Relaxed structures from a DFT study of Ti on Ce's site in CeO2 (Fm-3m)

They can include metastable forms and reference structures, such as a clean host or a free molecule. Learned potentials proposed many of the starting structures, and made any amorphous part.

A periodic cell (Ce38O78Ti, charge +3, atomic moments summing to 0.9 μB), relaxed in r2SCAN:
117
Lattice="-8.1565 5.4377 8.1565 -8.1565 -8.1565 5.4377 8.1565 5.4377 8.1565" pbc="T T T"
O -1.415 -1.42 1.078
Ce -2.764 0.05 2.77
O -1.353 -1.353 3.904
O -1.377 1.383 4.029
O -4.042 -4.042 4.078
O -4.066 -1.326 4.091
O -4.067 1.361 4.063
O 1.365 1.37 4.081
Ce -5.365 -5.364 5.45
Ce -2.707 -2.702 5.441
Ce -5.43 -0.004 5.449
Ce 0.01 0.019 5.422
Ce -2.715 2.747 5.439
Ce 2.712 2.731 5.425
Ti -7.741 -7.775 5.668
O -9.204 -6.934 6.654
O -1.351 -1.345 6.7
O -6.681 -6.7 6.831
O -6.785 -4.033 6.798
O -4.053 -4.049 6.793
O -6.811 -1.334 6.805
O -4.078 -1.339 6.799
O -6.8 1.364 6.808
O -4.095 1.403 6.782
O -1.365 1.372 6.767
O 1.331 1.354 6.785
O 4.218 4.042 6.783
O -4.115 4.106 6.808
O -1.354 4.095 6.804
O 1.42 4.08 6.798
Ce -5.451 -2.687 8.148
Ce -2.733 0.045 8.122
Ce -5.474 2.779 8.133
Ce -8.144 -5.398 8.169
Ce -8.172 0.023 8.168
Ce -0.003 2.715 8.154
Ce 2.738 5.43 8.153
O -1.386 -1.344 9.428
O -6.932 4.371 9.415
O -9.51 -4.055 9.522
O -6.802 -4.053 9.519
O -4.091 -4.041 9.494
O -9.524 -1.334 9.522
O -6.812 -1.293 9.517
O -4.093 -1.32 9.515
O 1.317 1.342 9.513
O -4.109 1.39 9.492
O -1.386 1.363 9.512
O -6.82 1.478 9.531
O 4.094 4.043 9.536
O -4.14 4.093 9.527
O -1.381 4.083 9.518
O 1.363 4.071 9.512
O -9.555 1.386 9.563
Ce -2.776 -2.621 10.813
Ce -8.153 -2.696 10.886
Ce -10.876 -0.023 10.9
Ce -5.435 0.028 10.873
Ce -0.038 -0.011 10.879
Ce -8.104 2.675 10.948
Ce -2.731 2.715 10.861
Ce 2.691 2.716 10.891
Ce 0.007 5.421 10.868
Ce -5.401 5.457 10.899
O -1.377 -1.433 12.142
O -6.797 -1.363 12.245
O -4.096 -1.357 12.23
O -12.256 -1.331 12.243
O -9.523 -1.349 12.246
O -1.343 1.322 12.233
O 1.381 1.339 12.226
O -6.779 1.356 12.234
O -4.052 1.351 12.226
O -6.777 4.058 12.219
O -4.061 4.091 12.243
O -1.354 4.055 12.238
O 1.363 4.064 12.241
O -1.329 6.777 12.227
O 1.382 6.789 12.238
O -9.471 1.373 12.296
O -4.06 6.817 12.254
Ce 0.094 8.105 13.55
Ce -10.868 -2.699 13.61
Ce -8.137 -0.015 13.625
Ce -2.66 -0.035 13.55
Ce -5.404 2.706 13.611
Ce 0.006 2.722 13.597
Ce -2.707 5.418 13.582
O -3.954 -1.375 14.949
O -4.06 1.335 14.941
O -6.785 1.36 14.948
O 1.251 9.543 14.923
O -9.475 -1.355 14.961
O -6.728 -1.372 14.952
O -12.174 -1.335 14.981
O -1.356 1.317 14.957
O -4.08 4.049 14.961
O -6.809 4.068 14.98
O -1.357 4.116 14.96
O -4.144 6.732 14.954
O -1.396 6.927 14.954
O -9.504 1.368 15.062
O -1.089 9.801 16.133
Ce -10.858 0.006 16.348
Ce -5.411 0.015 16.294
Ce -8.159 2.717 16.324
Ce -2.728 2.72 16.321
Ce -5.493 5.385 16.327
Ce -2.905 7.973 16.317
O -6.778 1.34 17.64
O -4.078 1.354 17.681
O -4.1 4.045 17.688
O -4.144 6.735 17.68
O -6.826 4.054 17.758
O -9.507 1.363 17.918
Ce -5.457 2.697 19.053
O -6.852 4.037 20.606

A periodic cell (Ce19O40Ti, charge +3, atomic moments summing to 0.9 μB), relaxed in r2SCAN:
60
Lattice="-2.7188 5.4377 8.1565 8.1565 5.4377 2.7188 -8.1565 5.4377 -2.7188" pbc="T T T"
O -6.941 6.718 -1.469
O -4.108 4.077 -1.32
O -4.195 6.766 -1.34
Ce -2.765 2.763 0.012
Ce -5.526 5.368 -0.003
Ce -2.876 7.973 0.014
O -1.011 9.694 0.699
O 1.402 4.024 1.324
O -6.839 6.774 1.305
O -1.367 4.107 1.355
O -4.142 6.735 1.371
O 1.337 6.705 1.361
O -1.416 6.87 1.398
O 1.344 9.402 1.437
O -3.954 9.476 1.365
O -4.102 4.052 1.462
Ce 0.007 2.729 2.707
Ce 2.744 5.413 2.718
Ce -5.469 8.158 2.716
Ce -2.732 5.428 2.761
Ce 0.074 8.039 2.764
Ce -2.809 10.93 2.754
O -1.392 9.506 3.817
O -1.356 4.055 4.05
O 6.853 6.781 3.966
O -9.522 9.45 4.027
O -1.398 12.234 4.046
O 1.392 4.056 4.069
O -4.115 6.824 4.088
O -1.36 6.772 4.143
O 1.378 6.756 4.087
O 4.085 6.785 4.084
O -6.818 9.523 4.091
O -4.112 9.547 4.078
O 1.332 9.469 4.126
O -4.1 12.235 4.074
Ce -2.745 8.18 5.387
Ce -5.486 10.861 5.442
Ce -0.024 10.859 5.394
Ce -2.655 13.543 5.428
Ce -0.031 5.392 5.466
Ce 2.692 8.15 5.482
O -1.382 9.475 6.69
O 1.297 6.811 6.807
O -4.109 9.538 6.788
O 1.329 9.55 6.799
O -1.406 12.178 6.785
O 1.32 12.243 6.764
O -4.155 12.32 6.798
O -1.497 6.75 6.884
O -4.025 6.786 6.872
O 4.064 9.537 7.06
O -3.773 15.138 7.475
Ti -2.777 6.026 8.129
Ce -0.014 8.153 8.128
Ce -2.749 10.867 8.144
Ce 2.612 10.956 8.103
Ce -0.075 13.613 8.156
O 1.493 9.49 9.506
O 1.345 12.24 9.504

A periodic cell (Ce19O40Ti, charge +2), relaxed in r2SCAN:
60
Lattice="-2.7188 5.4377 8.1565 8.1565 5.4377 2.7188 -8.1565 5.4377 -2.7188" pbc="T T T"
O -4.169 4.101 -1.347
O -4.059 6.802 -1.34
O -6.744 6.921 -1.3
O -1.102 1.19 -0.091
Ce -2.831 2.849 0.048
Ce -5.478 5.52 -0.024
Ce -2.687 8.186 0.032
O 1.231 9.669 1.106
O -1.378 4.117 1.347
O 1.374 4.165 1.341
O -1.332 6.798 1.341
O 1.423 6.878 1.327
O -4.106 9.545 1.333
O -4.113 4.143 1.379
O -6.804 6.828 1.373
O -4.06 6.845 1.441
O -1.411 9.499 1.362
Ce 0.054 2.78 2.708
Ce -2.719 5.458 2.742
Ce 2.735 5.477 2.706
Ce -5.445 8.169 2.731
Ce -0.021 8.2 2.654
Ce -2.761 10.833 2.693
O 6.788 6.819 4.041
O -9.481 9.422 4.02
O 1.336 9.537 3.965
O -1.388 12.262 3.968
O -1.371 4.115 4.055
O 1.362 4.103 4.069
O 1.347 6.809 4.05
O 4.05 6.844 4.059
O -1.359 6.853 4.067
O -6.781 9.508 4.075
O -4.064 9.496 4.052
O -1.377 9.536 4.079
O -4.137 12.204 4.059
O -4.08 6.779 4.32
Ce -0.006 5.441 5.401
Ce -2.665 8.206 5.397
Ce 2.67 8.151 5.412
Ce -5.461 10.883 5.429
Ce -0.011 10.883 5.386
Ce -2.725 13.557 5.369
O -1.367 12.169 6.736
O -1.575 6.512 6.834
O 1.262 6.797 6.794
O -4.125 9.435 6.76
O -1.375 9.422 6.785
O 1.331 9.51 6.752
O 4.04 9.478 6.794
O 1.35 12.207 6.77
O -4.077 12.262 6.776
Ti -2.451 15.971 7.866
Ce 2.649 10.789 8.092
Ce -2.722 10.88 8.134
Ce 0.035 13.57 8.121
Ce -0.034 8.124 8.192
O 1.407 9.499 9.483
O 4.3 9.687 9.547
O 1.514 12.25 9.474

A periodic cell (Ce19O40Ti, charge +4), relaxed in HSE06:
60
Lattice="-2.7188 5.4377 8.1565 8.1565 5.4377 2.7188 -8.1565 5.4377 -2.7188" pbc="T T T"
O -4.134 4.185 -1.334
O -6.565 7.039 -1.182
O -1.134 1.041 -0.233
Ce -5.439 5.58 0.022
Ce -2.841 2.989 0.058
Ce -2.65 8.157 0.054
O -1.232 1.473 1.104
O 1.292 9.585 1.232
O 1.496 6.891 1.322
O -1.24 9.551 1.256
O -4.082 4.19 1.4
O -1.352 4.178 1.386
O 1.416 4.229 1.36
O -6.795 6.858 1.429
O -3.983 9.598 1.354
O -4.031 6.875 1.455
O -1.279 6.853 1.46
Ce 0.143 2.832 2.727
Ce 2.832 5.542 2.707
Ce -5.381 8.186 2.745
Ce 0.076 8.196 2.726
Ce -2.734 10.904 2.69
Ce -2.646 5.49 2.797
O -1.394 12.295 3.88
O -1.347 9.578 4.014
O 1.373 9.559 4.038
O -1.256 4.119 4.096
O 1.464 4.128 4.067
O 1.454 6.822 4.061
O 4.153 6.909 4.096
O -6.729 9.514 4.072
O -9.506 9.564 4.122
O -4.016 9.593 4.051
O -4.168 12.279 4.097
O -4.042 6.86 4.288
O -1.284 6.853 4.291
Ce -2.667 8.36 5.324
Ce 0.151 5.399 5.357
Ce 2.726 8.209 5.433
Ce 0.037 10.918 5.4
Ce -2.68 13.566 5.367
Ce -5.442 10.934 5.461
O -1.301 12.235 6.696
O 1.109 6.816 6.825
O -4.103 9.428 6.774
O -1.315 9.427 6.772
O 1.43 9.561 6.796
O 4.138 9.552 6.806
O -4 12.183 6.835
O 1.405 12.225 6.803
O -6.665 12.313 6.837
O -2.545 6.601 7.374
Ce 2.695 10.854 8.063
Ce 0.092 13.601 8.139
Ti -2.645 15.622 8.07
Ce -2.67 10.914 8.16
Ce 0.092 8.267 8.295
O 1.438 9.579 9.504
O 1.58 12.321 9.5
O 4.247 9.462 9.558

A periodic cell (Ce19O40Ti, charge +3, net moment 1 μB), relaxed in HSE06:
60
Lattice="-2.7188 5.4377 8.1565 8.1565 5.4377 2.7188 -8.1565 5.4377 -2.7188" pbc="T T T"
O -4.143 4.058 -1.313
O -4.252 6.814 -1.326
Ce -2.701 2.71 -0.068
Ce 0.003 5.433 0.025
Ce -2.778 8.106 0.033
Ce -5.363 5.337 0.105
Ti -0.372 10.427 0.424
O -6.811 6.759 1.101
O -1.344 3.934 1.342
O 1.11 9.658 1.322
O 1.421 3.99 1.391
O -4.067 4.093 1.428
O -4.075 6.778 1.367
O 1.361 6.82 1.384
O -4.12 9.522 1.353
O -1.346 6.681 1.453
O -1.451 9.354 1.481
Ce 2.757 5.459 2.719
Ce -5.429 8.167 2.697
Ce -0.073 2.782 2.782
Ce -2.712 5.443 2.767
Ce 0.016 8.073 2.823
Ce -2.749 10.9 2.77
O -1.338 4.121 4.034
O 7.023 6.472 4.03
O -4.06 6.833 4.029
O -9.371 9.421 3.983
O 1.331 4.039 4.114
O 1.437 6.736 4.089
O 4.189 6.814 4.079
O 1.384 9.446 4.091
O -4.075 9.542 4.075
O -6.734 9.571 4.107
O -1.367 9.58 4.106
O -4.101 12.242 4.101
O -1.385 12.309 4.091
O -1.309 6.841 4.258
Ce 0.085 5.347 5.42
Ce -2.812 8.273 5.395
Ce -0.022 10.886 5.409
Ce 2.762 8.151 5.471
Ce -5.476 10.938 5.455
Ce -2.691 13.633 5.506
O -4.158 7.012 6.67
O 1.339 12.303 6.7
O 1.346 6.872 6.806
O -1.332 9.508 6.797
O 1.408 9.611 6.789
O -4.097 9.66 6.794
O -1.401 12.194 6.819
O -4.161 12.352 6.839
O 4.115 9.541 6.945
O -1.354 6.799 7.031
Ce 0.18 8.368 8.129
Ce -0.021 13.601 8.099
Ce 2.784 10.992 8.173
O -1.602 6.536 8.274
O 1.481 9.545 9.5
O 1.342 12.229 9.486
O 4.233 9.683 9.82

A periodic cell (Ce19O40Ti, charge +2), relaxed in HSE06:
60
Lattice="-2.7188 5.4377 8.1565 8.1565 5.4377 2.7188 -8.1565 5.4377 -2.7188" pbc="T T T"
O -4.13 4.043 -1.308
O -4.237 6.799 -1.319
Ce -2.704 2.699 -0.046
Ce 0.003 5.438 0.029
Ce -2.762 8.136 0.036
Ce -5.36 5.348 0.081
Ti -0.286 10.528 0.363
O -6.797 6.766 1.092
O 1.121 9.672 1.327
O -1.344 3.95 1.362
O 1.415 3.998 1.406
O -4.066 4.103 1.43
O -1.352 6.706 1.42
O -4.071 6.79 1.382
O 1.355 6.824 1.385
O -1.415 9.398 1.447
O -4.108 9.524 1.357
Ce 2.748 5.448 2.726
Ce -5.422 8.179 2.71
Ce -0.06 2.783 2.781
Ce -2.704 5.459 2.768
Ce 0.01 8.106 2.797
Ce -2.725 10.882 2.764
O -1.342 4.12 4.05
O -4.063 6.813 4.049
O -9.384 9.422 4.007
O 1.336 4.047 4.124
O 7.011 6.489 4.062
O 1.433 6.752 4.098
O 4.184 6.817 4.082
O -4.071 9.528 4.082
O 1.395 9.466 4.086
O -6.738 9.564 4.119
O -1.345 9.574 4.112
O -4.075 12.236 4.098
O -1.368 12.306 4.101
O -1.319 6.84 4.179
Ce -2.781 8.231 5.436
Ce -0.012 10.884 5.422
Ce 0.057 5.384 5.461
Ce 2.761 8.151 5.474
Ce -5.449 10.926 5.451
Ce -2.682 13.636 5.5
O -4.193 6.997 6.692
O 1.343 12.294 6.703
O -1.348 6.818 6.811
O 1.39 6.847 6.818
O -1.35 9.542 6.811
O -4.092 9.646 6.811
O 1.379 9.579 6.778
O -1.398 12.209 6.828
O -4.148 12.365 6.827
O 4.101 9.533 6.941
Ce 0.109 8.28 8.098
Ce -0.023 13.611 8.107
O -1.604 6.604 8.192
Ce 2.753 10.964 8.174
O 1.47 9.52 9.494
O 1.322 12.213 9.488
O 4.25 9.717 9.808

A periodic cell (Ce19O40Ti, charge +1, net moment 1 μB), relaxed in HSE06:
60
Lattice="-2.7188 5.4377 8.1565 8.1565 5.4377 2.7188 -8.1565 5.4377 -2.7188" pbc="T T T"
O -4.187 4.023 -1.311
O -6.568 7.063 -1.124
Ce -2.763 2.741 -0.021
Ce 0.003 5.415 0.005
Ce -5.449 5.492 0.019
Ce -2.694 8.116 0.066
O 1.129 9.794 1.103
O 1.342 6.965 1.343
O -1.342 3.859 1.365
O -4.082 4.111 1.422
O 1.398 4.247 1.385
O -1.35 6.593 1.397
O 4.043 6.746 1.39
O -4.076 6.821 1.381
O -4.159 9.549 1.367
O -6.801 6.733 1.472
O -1.566 9.23 1.601
Ce 0.087 2.753 2.748
Ce 2.747 5.457 2.742
Ce -0.043 8.13 2.746
Ce -2.716 5.378 2.756
Ce -5.439 8.12 2.76
Ce -2.763 10.748 2.762
O 7.144 6.382 3.528
O -1.376 12.24 3.861
O -9.451 9.379 3.999
O 1.368 9.455 3.976
O 1.333 4.019 4.111
O -1.363 4.103 4.072
O -4.056 6.709 4.12
O 1.433 6.735 4.097
O 4.215 6.826 4.118
O -4.047 9.426 4.093
O -6.762 9.544 4.108
O -4.119 12.146 4.104
O -1.317 6.822 4.17
O -1.353 9.533 4.199
Ti -10.676 10.649 5.166
Ce 0.02 10.828 5.436
Ce -2.697 13.538 5.415
Ce 0.021 5.395 5.457
Ce -2.718 8.123 5.496
Ce 2.726 8.133 5.454
Ce -5.444 10.885 5.459
O -1.347 12.108 6.725
O 1.294 6.834 6.812
O -4.163 6.893 6.806
O 1.373 9.55 6.757
O -4.117 9.59 6.802
O -6.713 12.166 6.814
O -4.04 12.32 6.824
O -1.371 9.341 6.871
O 4.074 9.422 6.882
O 1.378 12.259 6.871
O -1.486 6.506 6.97
Ce -0.008 13.58 8.141
Ce 0.037 8.15 8.226
Ce 2.727 10.872 8.192
O 1.465 9.455 9.51
O 4.311 9.646 9.679

A periodic cell (Ce19O40Ti), relaxed in HSE06:
60
Lattice="-2.7188 5.4377 8.1565 8.1565 5.4377 2.7188 -8.1565 5.4377 -2.7188" pbc="T T T"
O -4.172 4 -1.309
O -6.574 7.022 -1.142
Ce -2.723 2.688 -0.031
Ce 0.012 5.408 0.013
Ce -5.436 5.461 0.003
Ce -2.692 8.13 0.047
Ti 0.014 10.85 0.011
O 1.122 9.789 1.109
O -1.336 3.864 1.33
O -4.083 6.819 1.319
O -4.073 4.092 1.437
O 1.401 4.216 1.375
O -1.35 6.601 1.401
O 4.014 6.71 1.398
O 1.331 6.953 1.359
O -4.148 9.548 1.35
O -6.806 6.707 1.454
O -1.549 9.235 1.579
Ce 0.046 2.687 2.717
Ce -2.718 5.373 2.734
Ce 2.734 5.444 2.742
Ce -5.426 8.128 2.731
Ce -0.03 8.129 2.746
Ce -2.696 10.794 2.719
O 7.071 6.468 3.841
O -9.301 9.236 3.883
O -1.374 4.107 4.013
O -4.045 6.707 4.008
O 1.389 9.435 3.97
O -1.385 12.255 3.985
O 1.317 3.999 4.108
O 1.438 6.725 4.097
O 4.211 6.819 4.106
O -4.012 9.438 4.071
O -6.703 9.548 4.111
O -4.13 12.161 4.082
O -1.308 6.818 4.196
O -1.319 9.545 4.166
Ce 2.732 8.127 5.449
Ce 0.024 10.809 5.447
Ce -5.428 10.883 5.438
Ce -2.664 13.566 5.434
Ce 0.003 5.356 5.461
Ce -2.74 8.125 5.462
O -4.272 7.019 6.608
O 1.381 9.53 6.744
O 1.252 6.82 6.793
O -4.096 9.653 6.805
O -1.343 12.038 6.779
O -6.707 12.148 6.782
O -4.025 12.389 6.822
O -1.359 9.302 6.851
O 4.074 9.435 6.929
O 1.39 12.255 6.863
O -1.607 6.469 7.056
Ce -0.001 13.568 8.134
Ce 0.029 8.126 8.211
Ce 2.743 10.899 8.18
O 1.478 9.436 9.49
O 4.341 9.787 9.791

A periodic cell (Ce19O40Ti, charge +1, net moment 1 μB), relaxed in HSE06:
60
Lattice="-2.7188 5.4377 8.1565 8.1565 5.4377 2.7188 -8.1565 5.4377 -2.7188" pbc="T T T"
O -4.291 4.021 -1.318
O -6.556 7.025 -1.13
Ce -2.74 2.713 0.001
Ce 0.009 5.403 0.019
Ce -2.66 8.136 0.027
Ce -5.396 5.506 0.063
O 0.802 9.871 1.032
O -1.329 3.938 1.342
O -4.063 6.819 1.347
O -4.049 4.102 1.43
O 1.399 4.22 1.375
O -1.349 6.665 1.421
O 4.071 6.719 1.386
O 1.364 6.955 1.368
O -4.035 9.537 1.364
O -6.787 6.713 1.466
O -1.339 9.364 1.469
Ce 0.07 2.701 2.719
Ce 2.759 5.439 2.742
Ce -5.394 8.132 2.743
Ce -2.68 10.818 2.732
Ce -2.696 5.374 2.751
Ce -0.017 8.077 2.792
O 6.966 6.612 3.859
O -9.279 9.202 3.872
O -1.341 4.086 4.015
O 1.402 9.434 3.961
O -1.364 12.231 3.993
O 1.382 4.001 4.103
O -4.045 6.722 4.064
O 1.428 6.712 4.103
O 4.171 6.822 4.105
O -4 9.444 4.081
O -6.677 9.518 4.107
O -1.325 9.505 4.14
O -4.114 12.152 4.086
O -1.308 6.791 4.207
Ce 0.03 10.794 5.433
Ce -5.435 10.873 5.44
Ce -2.644 13.545 5.423
Ce 0.022 5.331 5.471
Ce -2.73 8.116 5.467
Ce 2.736 8.115 5.451
O -4.16 6.881 6.746
O 1.382 9.509 6.742
O 1.256 6.79 6.815
O -1.374 9.296 6.842
O -4.149 9.587 6.807
O -1.328 12.013 6.78
O -6.669 12.169 6.814
O -4.003 12.358 6.835
O 4.094 9.429 6.887
O 1.391 12.231 6.851
O -1.616 6.472 7.05
Ti -2.987 5.616 7.975
Ce 0.033 13.505 8.094
Ce 0.033 8.125 8.224
Ce 2.74 10.859 8.159
O 1.453 9.439 9.5
O 4.256 9.754 9.669

A periodic cell (Ce19O40Ti, charge +4), relaxed in DD-RSH-CAM:
60
Lattice="-2.7188 5.4377 8.1565 8.1565 5.4377 2.7188 -8.1565 5.4377 -2.7188" pbc="T T T"
O -4.148 4.178 -1.322
O -6.554 7.053 -1.171
O -1.148 1.031 -0.211
Ce -5.446 5.582 0.022
Ce -2.844 2.995 0.058
Ce -2.648 8.146 0.059
O -1.238 1.474 1.112
O 1.281 9.585 1.228
O 1.488 6.895 1.32
O -3.991 9.582 1.342
O -1.24 9.557 1.258
O -4.072 4.174 1.409
O -1.344 4.178 1.386
O 1.419 4.239 1.376
O -6.798 6.861 1.436
O -4.037 6.858 1.446
O -1.284 6.853 1.456
Ce 0.149 2.836 2.729
Ce 2.837 5.543 2.702
Ce -5.377 8.178 2.747
Ce 0.084 8.203 2.718
Ce -2.739 10.904 2.685
Ce -2.634 5.482 2.801
O -1.389 12.298 3.874
O -4 9.595 4.038
O -1.339 9.582 4.021
O 1.384 9.563 4.026
O -1.263 4.12 4.1
O 1.457 4.124 4.076
O 1.457 6.821 4.06
O 4.156 6.902 4.095
O -6.718 9.526 4.074
O -9.505 9.563 4.123
O -4.169 12.276 4.094
O -4.041 6.863 4.284
O -1.28 6.855 4.287
Ce 0.164 5.399 5.349
Ce -2.659 8.377 5.309
Ce 2.729 8.21 5.429
Ce 0.038 10.93 5.396
Ce -2.678 13.559 5.363
Ce -5.445 10.94 5.471
O -1.296 12.235 6.695
O 1.108 6.829 6.827
O -4.113 9.428 6.763
O -1.318 9.422 6.786
O 1.432 9.582 6.778
O 4.138 9.55 6.808
O -3.996 12.18 6.831
O 1.406 12.237 6.806
O -6.657 12.302 6.837
O -2.574 6.585 7.396
Ce 2.684 10.854 8.036
Ce 0.09 13.608 8.14
Ti -2.655 15.612 8.061
Ce -2.669 10.913 8.165
Ce 0.096 8.274 8.31
O 1.437 9.569 9.49
O 1.57 12.316 9.503
O 4.249 9.451 9.566

A periodic cell (Ce19O40Ti, charge +3, net moment 1 μB), relaxed in DD-RSH-CAM:
60
Lattice="-2.7188 5.4377 8.1565 8.1565 5.4377 2.7188 -8.1565 5.4377 -2.7188" pbc="T T T"
O -4.143 4.025 -1.297
O -4.254 6.79 -1.337
Ce -2.703 2.72 -0.074
Ce 0.003 5.429 0.028
Ce -2.786 8.104 0.034
Ce -5.364 5.337 0.126
Ti -0.384 10.424 0.461
O -6.82 6.743 1.111
O -1.342 3.906 1.329
O 1.102 9.682 1.322
O 1.432 4.007 1.392
O -4.076 4.136 1.448
O -4.08 6.805 1.363
O 1.358 6.847 1.386
O -4.135 9.554 1.352
O -1.349 6.657 1.457
O -1.463 9.335 1.488
Ce 2.768 5.467 2.713
Ce -5.431 8.168 2.695
Ce -0.082 2.786 2.792
Ce -2.708 5.444 2.771
Ce 0.026 8.07 2.832
Ce -2.766 10.903 2.773
O -9.33 9.37 3.937
O -1.329 4.137 4.01
O -4.048 6.808 4.011
O 1.309 4.026 4.126
O 7.026 6.453 4.057
O 1.455 6.718 4.088
O 4.195 6.855 4.084
O 1.385 9.429 4.092
O -4.071 9.507 4.065
O -6.713 9.591 4.113
O -1.361 9.613 4.105
O -4.117 12.204 4.096
O -1.404 12.337 4.1
O -1.296 6.867 4.259
Ce 0.093 5.343 5.421
Ce -2.806 8.285 5.384
Ce -0.03 10.883 5.409
Ce 2.761 8.15 5.48
Ce -5.484 10.944 5.456
Ce -2.693 13.634 5.514
O -4.185 7.055 6.644
O 1.351 12.319 6.723
O 1.334 6.887 6.794
O -1.333 9.476 6.793
O 1.393 9.617 6.788
O -4.094 9.698 6.78
O -1.395 12.156 6.829
O -4.155 12.395 6.839
O -1.354 6.789 7.008
O 4.104 9.512 6.967
Ce 0.189 8.37 8.118
Ce -0.011 13.585 8.093
O -1.62 6.53 8.236
Ce 2.794 10.994 8.172
O 1.506 9.51 9.489
O 1.331 12.189 9.494
O 4.25 9.722 9.833

A periodic cell (Ce19O40Ti, charge +2), relaxed in DD-RSH-CAM:
60
Lattice="-2.7188 5.4377 8.1565 8.1565 5.4377 2.7188 -8.1565 5.4377 -2.7188" pbc="T T T"
O -4.136 4.003 -1.292
O -4.237 6.764 -1.329
Ce -2.709 2.718 -0.059
Ce 0.006 5.433 0.028
Ce -2.761 8.143 0.031
Ce -5.357 5.352 0.108
Ti -0.293 10.537 0.404
O -6.813 6.748 1.1
O -1.353 3.926 1.343
O 1.122 9.694 1.325
O 1.417 4.017 1.411
O -4.08 4.15 1.45
O -1.356 6.678 1.422
O -4.073 6.836 1.37
O 1.348 6.855 1.385
O -4.118 9.569 1.356
O -1.423 9.381 1.457
Ce 2.749 5.458 2.72
Ce -5.416 8.184 2.716
Ce -0.079 2.805 2.807
Ce -2.708 5.472 2.769
Ce 0.017 8.105 2.796
Ce -2.733 10.888 2.767
O -1.345 4.152 4.028
O -4.051 6.783 4.036
O -9.334 9.356 3.953
O 1.321 4.026 4.144
O 7.026 6.479 4.084
O 1.449 6.731 4.096
O 4.201 6.862 4.084
O 1.39 9.437 4.083
O -4.059 9.493 4.068
O -6.717 9.587 4.13
O -1.347 9.606 4.113
O -4.097 12.192 4.09
O -1.389 12.337 4.116
O -1.305 6.871 4.175
Ce -2.772 8.23 5.437
Ce -0.019 10.87 5.42
Ce 0.063 5.382 5.466
Ce 2.759 8.149 5.476
Ce -5.456 10.929 5.451
Ce -2.686 13.631 5.508
O -4.229 7.049 6.659
O 1.354 12.307 6.723
O -1.355 6.797 6.789
O 1.376 6.867 6.81
O -1.345 9.506 6.81
O 1.365 9.582 6.773
O -4.084 9.696 6.794
O -1.387 12.157 6.834
O -4.144 12.41 6.825
O 4.088 9.494 6.963
Ce 0.107 8.27 8.094
Ce -0.01 13.583 8.099
O -1.604 6.594 8.169
Ce 2.766 10.959 8.179
O 1.491 9.479 9.482
O 1.309 12.165 9.495
O 4.279 9.769 9.823

A periodic cell (Ce19O40Ti, charge +1, net moment 1 μB), relaxed in DD-RSH-CAM:
60
Lattice="-2.7188 5.4377 8.1565 8.1565 5.4377 2.7188 -8.1565 5.4377 -2.7188" pbc="T T T"
O -4.196 3.958 -1.27
O -6.581 7.038 -1.129
Ce 0.004 5.411 0.004
Ce -5.448 5.466 0.011
Ce -2.785 2.753 0.058
Ce -2.7 8.115 0.058
O 1.132 9.784 1.142
O -4.085 6.856 1.338
O 1.343 6.975 1.342
O -4.163 9.585 1.339
O -1.35 3.851 1.354
O 1.392 4.244 1.378
O -1.352 6.575 1.398
O 4.056 6.673 1.401
O -4.068 4.128 1.46
O -6.801 6.69 1.47
O -1.555 9.22 1.58
Ce 0.056 2.719 2.731
Ce 2.736 5.449 2.732
Ce -5.418 8.127 2.744
Ce -0.001 8.142 2.722
Ce -2.712 10.788 2.707
Ce -2.723 5.397 2.758
O 7.052 6.458 3.687
O -9.297 9.22 3.902
O -1.399 12.306 3.929
O -1.389 4.165 4.039
O -3.96 9.41 4.043
O 1.399 9.408 3.962
O 1.295 3.966 4.126
O -4.056 6.696 4.065
O 1.465 6.689 4.093
O 4.213 6.864 4.132
O -6.675 9.563 4.123
O -4.16 12.123 4.09
O -1.283 6.878 4.191
O -1.306 9.591 4.162
Ce -2.636 8.182 5.405
Ce 0.038 10.83 5.44
Ce -5.424 10.883 5.447
Ce -2.66 13.566 5.431
Ce 0.008 5.344 5.47
Ce 2.714 8.109 5.457
O -4.23 7.004 6.659
O 1.383 9.559 6.735
O 1.215 6.843 6.79
O -1.353 9.276 6.84
O -4.109 9.65 6.791
O -1.349 12.009 6.752
O -6.712 12.099 6.791
O -4.022 12.419 6.835
O 4.053 9.398 6.934
O 1.391 12.265 6.869
O -1.645 6.45 7.037
Ce 2.697 10.808 8.136
Ce 0.019 13.555 8.141
Ce 0.013 8.107 8.227
Ti -2.681 16.237 8.152
O 1.474 9.38 9.462
O 4.334 9.826 9.748

A periodic cell (Ce19O40Ti), relaxed in DD-RSH-CAM:
60
Lattice="-2.7188 5.4377 8.1565 8.1565 5.4377 2.7188 -8.1565 5.4377 -2.7188" pbc="T T T"
O -4.188 3.949 -1.287
O -6.557 7.059 -1.122
Ce -2.726 2.685 -0.032
Ce 0.013 5.409 0.013
Ce -5.442 5.465 0.003
Ce -2.696 8.125 0.037
Ti 0.011 10.845 0.011
O 1.118 9.814 1.11
O -1.331 3.82 1.323
O -4.099 6.858 1.294
O -4.17 9.581 1.346
O 1.402 4.258 1.384
O -1.359 6.56 1.4
O 4.009 6.658 1.411
O 1.324 6.998 1.355
O -4.077 4.131 1.463
O -6.809 6.674 1.476
O -1.573 9.195 1.6
Ce 0.039 2.693 2.721
Ce -2.723 5.374 2.732
Ce 2.733 5.444 2.748
Ce -5.425 8.128 2.731
Ce -2.698 10.79 2.716
Ce -0.031 8.132 2.751
O 7.072 6.442 3.837
O -9.277 9.195 3.863
O 1.397 9.402 3.947
O -1.386 4.16 4.007
O -4.04 6.674 3.986
O -1.407 12.307 3.968
O 1.294 3.96 4.123
O 1.465 6.687 4.102
O 4.234 6.853 4.116
O -3.988 9.397 4.059
O -6.68 9.58 4.115
O -4.157 12.125 4.079
O -1.286 6.868 4.213
O -1.308 9.597 4.173
Ce 2.731 8.127 5.449
Ce 0.029 10.812 5.448
Ce -5.427 10.881 5.433
Ce -2.662 13.57 5.429
Ce 0.004 5.353 5.466
Ce -2.731 8.13 5.459
O -4.292 7.059 6.584
O 1.383 9.568 6.716
O 1.228 6.853 6.785
O -4.095 9.695 6.796
O -1.334 11.998 6.78
O -6.701 12.096 6.77
O -4.017 12.435 6.825
O -1.363 9.257 6.858
O 1.405 12.295 6.887
O 4.066 9.402 6.952
O -1.608 6.44 7.062
Ce 0.004 13.562 8.143
Ce 0.033 8.123 8.213
Ce 2.748 10.902 8.178
O 1.494 9.386 9.467
O 4.343 9.812 9.788
